Relaxed structures: Hf4FeCu3

Biaxial strain was applied to Hf4FeCu3 in the (001) plane. Positive strain is tensile. Indices refer to the conventional cell of the ordered crystal (Pmmm). On the cubic axes of the simpler crystal in which Fe and Cu aren't told apart, (001) is of the type {110}. The atoms and the rest of the lattice relaxed, so that the only stress is the imposed one.

Hf4FeCu3 (Pmmm), +0.8% biaxial strain in the (001) plane, relaxed in PBEsol (VASP):
{"group": "Pmmm", "cell": {"a": 3.139, "b": 4.567, "c": 8.948}, "sites": [["Cu", "1h", 0.5, 0.5, 0.5], ["Cu", "2s", 0.5, 0, 0.2531], ["Fe", "1f", 0.5, 0.5, 0], ["Hf", "1a", 0, 0, 0], ["Hf", "1c", 0, 0, 0.5], ["Hf", "2r", 0, 0.5, 0.238]]}

Hf4FeCu3 (Pmmm), +1.6% biaxial strain in the (001) plane, relaxed in PBEsol (VASP):
{"group": "Pmmm", "cell": {"a": 3.164, "b": 4.604, "c": 8.884}, "sites": [["Cu", "1h", 0.5, 0.5, 0.5], ["Cu", "2s", 0.5, 0, 0.253], ["Fe", "1f", 0.5, 0.5, 0], ["Hf", "1a", 0, 0, 0], ["Hf", "1c", 0, 0, 0.5], ["Hf", "2r", 0, 0.5, 0.2379]]}

Hf4FeCu3 (Pmmm), +2.4% biaxial strain in the (001) plane, spin-polarized, relaxed in PBEsol (VASP):
{"group": "Pmmm", "cell": {"a": 3.188, "b": 4.64, "c": 8.816}, "sites": [["Cu", "1h", 0.5, 0.5, 0.5], ["Cu", "2s", 0.5, 0, 0.2526], ["Fe", "1f", 0.5, 0.5, 0], ["Hf", "1a", 0, 0, 0], ["Hf", "1c", 0, 0, 0.5], ["Hf", "2r", 0, 0.5, 0.2374]]}

Hf4FeCu3 (Pmmm), +2.4% biaxial strain in the (001) plane, other dimensions held, relaxed in PBEsol (VASP):
{"group": "Pmmm", "cell": {"a": 3.188, "b": 4.64, "c": 9.017}, "sites": [["Cu", "1h", 0.5, 0.5, 0.5], ["Cu", "2s", 0.5, 0, 0.2532], ["Fe", "1f", 0.5, 0.5, 0], ["Hf", "1a", 0, 0, 0], ["Hf", "1c", 0, 0, 0.5], ["Hf", "2r", 0, 0.5, 0.2368]]}
